Relaxed structures: LaScTa2O8

One point defect at a time was put into LaScTa2O8: O vacancy (site 4 of 8); O vacancy (site 7 of 8). The perfect cell has 24 atoms. Its lattice was held, and the atoms relaxed.

A neutral O vacancy (site 4 of 8) in LaScTa2O8 (Cm), 24-atom cell, relaxed in PBE:
23
Lattice="0.231 3.9226 5.5893 0.231 -3.9226 5.5893 7.6203 -1.9613 0.303" pbc="T T T"
O 6.144 -1.954 1.823
O 2.769 -1.956 2.544
O 4.73 -0.027 2.896
O 7.529 -3.804 3.246
Sc 4.661 -1.963 3.724
Ta 1.234 1.958 3.883
Ta 1.408 -1.95 4.007
O 1.582 0.051 4.184
O 3.214 -2.004 5.121
O 3.681 1.972 5.294
O 5.354 -0.356 5.743
O 0.56 1.965 5.749
O 5.438 -3.594 5.767
O 0.63 -1.979 5.87
La 3.123 0.042 6.522
La 3.179 -3.976 6.553
Ta 6.622 -3.916 7.184
Ta 6.57 -0.042 7.15
O 6.541 -1.972 7.743
O 2.929 -1.974 8.142
O 4.928 0.023 8.45
Sc 4.791 -1.961 9.137
O 1.68 -0.041 9.634
